Crystal record: ZrTaNb8Ti2C6 (P1)

ZrTaNb8Ti2C6 was built from TaNb4VC3 (Cm; itself made from Nb2C by substitution) by replacing V by Ti, then replacing 50% of the Ta by Zr in an ordered pattern.

Method
The geometry is from r2SCAN (our DFT code, 500 eV cutoff). Values from the hybrid HSE06 (our DFT code) follow a separate relaxation.

Computing times, on virtual CPUs of a shared Intel Xeon server
Method | k-points | One run
r2SCAN (our DFT code) | 6×6×4 | 3 min on 16 CPUs
v2-sregTM (VASP) | 6×6×4 | not given
r2SCAN+SOC (our DFT code) | 6×6×4 | 13 min on 12 CPUs
HSE06 (our DFT code) | 6×6×4 | 29 min on 16 CPUs
One run is the wall time to compute the 18-atom cell from scratch, at fixed geometry with those k-points, plus any analysis of its bands, orbitals and charges, which differs between methods.

The formation energy's elemental references include diamond-cubic C. HSE06 tends to make a metal's bands too wide and its moments too large, so a GGA is often nearer to measurement. The density of states is a broadened average over interpolated bands, and can be 20% or more from the value at the Fermi level itself.

Structure
The crystal is triclinic (P1). Its primitive cell in extended XYZ format, in Å:
18
Lattice="0.2504 -3.1745 -5.0007 -0.2509 -3.1747 5.0009 -8.0083 1.5866 0.4073" pbc="T T T"
C -0.054 0.001 0.011
C -0.008 -3.175 -0.021
C -5.324 -3.145 0.298
C -5.325 -0.03 0.299
C -2.647 -1.589 0.172
C -2.662 -4.761 0.174
Ti -1.693 -3.177 1.299
Ti -1.478 -3.171 -3.693
Nb -7.073 -3.198 1.576
Nb -7.072 0.022 1.577
Nb -0.992 -4.76 -1.201
Nb -0.99 -1.589 -1.203
Nb -4.332 -1.589 1.483
Nb -4.12 -1.586 -3.515
Nb -3.863 -3.181 3.956
Nb -3.609 -3.169 -1.043
Zr -6.543 -1.588 4.009
Ta -6.287 -1.588 -0.919

Stability
At 0 K, the machine-learned potential PET-MAD-S 1.6 finds no imaginary vibration in a supercell of 72 atoms.

Properties
Property | Method and value
Formation energy (eV/atom) | r2SCAN gives −0.656, HSE06 gives −0.691
Volume per atom (Å³) | r2SCAN gives 14.09, HSE06 gives 13.88
Density of states within 0.4 eV of E_F (states/eV per atom) | r2SCAN gives 0.42, HSE06 gives 0.29

It has no band gap in r2SCAN, and the states at the Fermi level are mainly Nb d. It has none in HSE06 either.